Relaxed structures: LiAg3

Biaxial strain was applied to LiAg3 in the (001) plane. Positive strain is tensile. The atoms and the rest of the lattice relaxed, so that the only stress is the imposed one.

LiAg3 (I4/mmm), +0.5% biaxial strain in the (001) plane, relaxed in PBEsol (ABINIT):
{"group": "I4/mmm", "cell": {"a": 4.013, "c": 7.998}, "sites": [["Ag", "2b", 0, 0, 0.5], ["Ag", "4d", 0, 0.5, 0.25], ["Li", "2a", 0, 0, 0]]}

LiAg3 (I4/mmm), +1% biaxial strain in the (001) plane, relaxed in PBEsol (ABINIT):
{"group": "I4/mmm", "cell": {"a": 4.033, "c": 7.942}, "sites": [["Ag", "2b", 0, 0, 0.5], ["Ag", "4d", 0, 0.5, 0.25], ["Li", "2a", 0, 0, 0]]}

LiAg3 (I4/mmm), +1.5% biaxial strain in the (001) plane, relaxed in PBEsol (ABINIT):
{"group": "I4/mmm", "cell": {"a": 4.052, "c": 7.883}, "sites": [["Ag", "2b", 0, 0, 0.5], ["Ag", "4d", 0, 0.5, 0.25], ["Li", "2a", 0, 0, 0]]}

LiAg3 (I4/mmm), +1.5% biaxial strain in the (001) plane, other dimensions held, relaxed in PBEsol (ABINIT):
{"group": "I4/mmm", "cell": {"a": 4.052, "c": 8.05}, "sites": [["Ag", "2b", 0, 0, 0.5], ["Ag", "4d", 0, 0.5, 0.25], ["Li", "2a", 0, 0, 0]]}
